Computed properties of In4Ga4Se7Te (P3m1)

The starting structure is that of InSe (P-6m2), with 1/8 of the Se replaced by Te and 1/2 of the In replaced by Ga in one ordered arrangement.

r2SCAN+D3(BJ): meta-GGA DFT (VASP), gave the structure
HSE06+D3(BJ): hybrid DFT (VASP), at the r2SCAN+D3(BJ) geometry
rev-vdW-DF2: plane-wave DFT (VASP), relaxed for itself

Computing times, on virtual CPUs of a shared Intel Xeon server
Method | k-points | One run
r2SCAN+D3(BJ) (VASP) | 9×9×1 | not given
r2SCAN+D3(BJ) (GPAW) | 9×9×1 | 13 min on 8 CPUs
rev-vdW-DF2 (VASP) | 9×9×1 | not given
r2SCAN+rVV10 (VASP) | 9×9×1 | not given
TM (VASP) | 9×9×1 | not given
PBEsol0 (VASP) | 4×4×1 | not given
HSE06+D3(BJ) (VASP) | 8×8×1 | not given
One run is the wall time to compute the 16-atom cell from scratch, at fixed geometry with those k-points, plus any analysis of its bands, orbitals and charges, which differs between methods. HSE06+D3(BJ) (VASP) takes its exact exchange from every second k-point along each axis. Semilocal runs correct the energies, forces and stresses of PBEsol0 (VASP) for a coarse k-mesh, and a single run's time leaves them out.

Spin-orbit coupling is left out of the properties listed below, though the crystal holds Te.

Trigonal, P3m1 (No. 156), with a = 3.925 Å, c = 33.234 Å
Ga 1a (0, 0, 0.2922), 1b (1/3, 2/3, 0.4536), 1a (0, 0, 0.7134), 1b (1/3, 2/3, 0.9605)
Se 1c (2/3, 1/3, 0.4209), 1c (2/3, 1/3, 0.0789), 1b (1/3, 2/3, 0.3251), 1b (1/3, 2/3, 0.1741), 1c (2/3, 1/3, 0.9278), 1c (2/3, 1/3, 0.5720), 1b (1/3, 2/3, 0.8314)
In 1a (0, 0, 0.2135), 1b (1/3, 2/3, 0.0392), 1a (0, 0, 0.7917), 1b (1/3, 2/3, 0.5322)
Te 1b (1/3, 2/3, 0.6735)

Band gap (eV): r2SCAN+D3(BJ) gives 0.69, HSE06+D3(BJ) gives 1.07, rev-vdW-DF2 gives 0.11
Formation energy (eV/atom): r2SCAN+D3(BJ) gives −0.609, rev-vdW-DF2 gives −0.469
Volume per atom (Å³): r2SCAN+D3(BJ) gives 27.71, rev-vdW-DF2 gives 28.07
Harmonic-mean electron mass (m_e): r2SCAN+D3(BJ) gives 0.134

In r2SCAN+D3(BJ) the gap is direct; the valence edge is mainly Se p. The hybrid PBEsol0 in the program VASP disagrees on the band gap, giving 1.51 eV.